Relaxed structures: YSc3AlN5

The amount of C in YSc3AlN5 was varied, by putting it in place of one N atom (site 2 of 5) in cells of 20 and 10 atoms. In each cell the atoms and the lattice relaxed.

C substituting for N (site 2 of 5) in YSc3AlN5 (Imm2), 10% C, spin-polarized, relaxed in PBEsol (VASP):
20
Lattice="3.1789 4.5177 0 -3.1791 4.5178 0 -1.5895 -2.2589 7.9808" pbc="T T T"
Sc -1.584 2.26 1.664
Sc 1.584 2.258 1.664
N -1.59 4.518 1.714
N 1.589 4.518 1.711
N 0 2.259 3.195
N 0 6.777 3.189
Sc -0.003 -0.001 3.261
Sc 0.003 4.518 3.261
Sc -1.588 2.257 4.796
Sc 1.588 2.261 4.796
N -1.59 0 4.857
N -1.59 4.518 4.917
Al -0.014 -0.001 6.312
N -3.179 2.259 6.259
N 0 2.259 6.26
Al 0.014 4.519 6.312
C -1.59 0 7.85
Y -1.589 2.287 7.938
N -1.59 4.518 7.877
Y -1.59 6.748 7.938

C substituting for N (site 2 of 5) in YSc3AlN5 (Imm2), 20% C, relaxed in PBEsol (VASP):
10
Lattice="-3.1812 0 0 0 4.5001 0 1.5906 -2.25 -8.0589" pbc="T T T"
Sc 0 0 -6.336
N 0 2.25 -6.327
N -1.591 0 -4.821
Sc -1.591 2.25 -4.768
Sc 0 0 -3.206
N 0 2.25 -3.15
N -1.591 0 -1.744
Al -1.591 2.25 -1.717
C 0 2.25 -0.124
Y 0 0 -0.042
